Na2CuCrF7 (Imma)

The starting structure is that of Na2NiCrF7 (Imma), with Ni replaced by Cu.

VASP relaxed the atoms and the lattice in PBE+U, with PBE PAW potentials (F, Na_pv, Cr_pv, Cu), a 520 eV cutoff, Gaussian smearing of 0.05 eV, U = 3.7 eV on Cr d and 4×4×4 k-points along the computed cell's own vectors. r2SCAN was run once at that geometry, with no U, from the same starting spins. Its potential for Cr has the 3p shell in the core. The spins are collinear and spin–orbit coupling is left out, so no moment has an orbital part. An atom's moment is the part within a sphere round it, so the atoms' moments needn't add up to the cell's. In a test, such moments on V to Ni lay typically 0.2 to 0.4 μB from measured ordered moments. In a test, a search of spin orders like the one below ended with antiparallel spins for three in four known antiferromagnets, and with parallel ones for seven in eight ferromagnets.

Computing times, on virtual CPUs of a shared Intel Xeon server
Method | k-points | Work | Runs | Total CPU time
PBE+U (VASP) | 4×4×4 | 1 cell of 22 atoms, relaxed | 8 | 9.6 h
r2SCAN (VASP) | 4×4×4 | 1 cell of 22 atoms, fixed geometry | 1 | 3.4 h
A total includes any relaxation, mostly from another method's geometry, and further runs for band edges, spin states, other properties or references, whose cells and meshes can differ.

In a metal, r2SCAN tends to overstate moments. The PBE+U formation energy is against the pure elements, each relaxed by the same method but with no U on Cr. It includes the fitted corrections of Wang et al. (2021) that the Materials Project uses: −0.462 eV for each F and −1.999 eV for each Cr. In a test on known compounds, such values lay typically 0.05 eV per atom from measured enthalpies, and over 0.18 in one case of ten. It doesn't show whether the crystal is stable against other compounds.

The crystal is orthorhombic (Imma). Its 22-atom cell in JSON:
{"lattice_angstrom": [[-3.6198, 5.2442, 3.8003], [3.6198, -5.2442, 3.8003], [3.6198, 5.2442, -3.8003]], "species": ["F", "F", "F", "F", "F", "F", "F", "F", "F", "F", "F", "F", "F", "F", "Na", "Na", "Na", "Na", "Cr", "Cr", "Cu", "Cu"], "fractional": [[0.8177, 0.7289, 0.0889], [0.5937, 0.8437, 0.75], [0.4437, 0.7604, 0.0864], [0.5563, 0.2396, 0.9136], [0.1741, 0.3573, 0.4136], [0.8259, 0.6427, 0.5864], [0.14, 0.7289, 0.4111], [0.1823, 0.2711, 0.9111], [0.4063, 0.1563, 0.25], [0.1741, 0.7604, 0.8168], [0.8259, 0.2396, 0.1832], [0.4437, 0.3573, 0.6832], [0.86, 0.2711, 0.5889], [0.5563, 0.6427, 0.3168], [0.5, 0.0, 0.5], [0.0, 0.0, 0.0], [0.0, 0.0, 0.5], [0.0, 0.5, 0.0], [0.0, 0.5, 0.5], [0.5, 0.5, 0.0], [0.5, 0.5, 0.5], [0.5, 0.0, 0.0]]}

Spin moments in μB, in the same order of atoms:
PBE+U: 0.00 −0.11 −0.03 −0.03 −0.03 −0.03 0.00 0.00 −0.11 −0.03 −0.03 −0.03 0.00 −0.03 0.00 0.00 0.00 0.00 2.92 2.92 −0.75 −0.75
r2SCAN: 0.01 −0.12 −0.01 −0.01 −0.01 −0.01 0.01 0.01 −0.12 −0.01 −0.01 −0.01 0.01 −0.01 0.00 0.00 0.00 0.00 2.87 2.87 −0.80 −0.80

Property | Method and value
Net spin moment of the 22-atom cell | PBE+U gives 4.00 μB, r2SCAN gives 4.00 μB
Formation energy | PBE+U gives −2.728 eV/atom
Volume | PBE+U gives 13.12 Å³ per atom

In PBE+U the state given has antiparallel spins that don't cancel, and no gap or one of under 0.1 eV. Its spins started with sizes of 4 μB on Cr and 1 μB on Cu. The crystal was first relaxed from a start with parallel spins, and two other patterns of signs were then tried at that geometry. The lower lay 4 meV per atom of Cr or Cu below the first state, so it was relaxed in its turn and is the one given. The first had parallel spins, with a net moment of 8.00 μB for this cell. So small a difference leaves the true order open. The relaxation kept the symmetry of the atoms and their starting spins. Any distortions of under 0.02 Å were then averaged out.